MnSnO3 (R32)

This crystal was built from CoSnO3 (R32; itself made from Fe2O3 by substitution) by replacing Co by Mn.

Method
PBEsol: plane-wave DFT (VASP), gave the structure
SevenNet-l3i5: machine-learned potential, relaxed for itself

Computing times, on virtual CPUs of a shared server
Method | k-points | One run
PBEsol (VASP) | 8×8×8 | 3.2 min on 4 CPUs
SevenNet-l3i5 | n/a | 1 s on 1 CPU
One run is the wall time to compute the 10-atom cell from scratch, at fixed geometry with those k-points, plus any analysis of its bands, orbitals and charges, which differs between methods.

The density of states is a broadened average over interpolated bands, and can be 20% or more from the value at the Fermi level itself. The orbitals' densities at the program's own Fermi level add up to more than the PBEsol density of states. Two such values in three are over 10% too low, and some by half. PBEsol often misses the gap of magnetic compounds like this one. The formation energy's elemental references include antiferromagnetic fcc Mn. Bulk MnSnO3 was computed with parallel spins. At its relaxed geometry under PBEsol, one antiparallel start ends about 75 meV per magnetic atom lower, so the moment, gap and stability given are not the ground state's.

Structure
{"space_group": "R32 (No. 155, hexagonal axes)", "abc_angstrom": [5.372, 5.372, 14.317], "angles": [90, 90, 120], "sites": [["O", "9d", 0, 0.2899, 0], ["O", "9e", 0, 0.6905, 0.5], ["Mn", "6c", 0, 0, 0.3896], ["Sn", "6c", 0, 0, 0.1039]]}

Properties
Formation energy (eV/atom): PBEsol gives −1.551
Spin moment per atom (μB): PBEsol gives 0.99
Volume per atom (Å³): PBEsol gives 11.92, SevenNet-l3i5 gives 12.54
Bulk modulus (GPa): SevenNet-l3i5 gives 143
Density of states within 0.4 eV of E_F (states/eV per atom): PBEsol gives 0.12

It has no band gap in PBEsol, and the states at the Fermi level are mainly Mn d and O p.

Stability
At 0 K, SevenNet-l3i5 finds no imaginary vibration in a supercell of 80 atoms.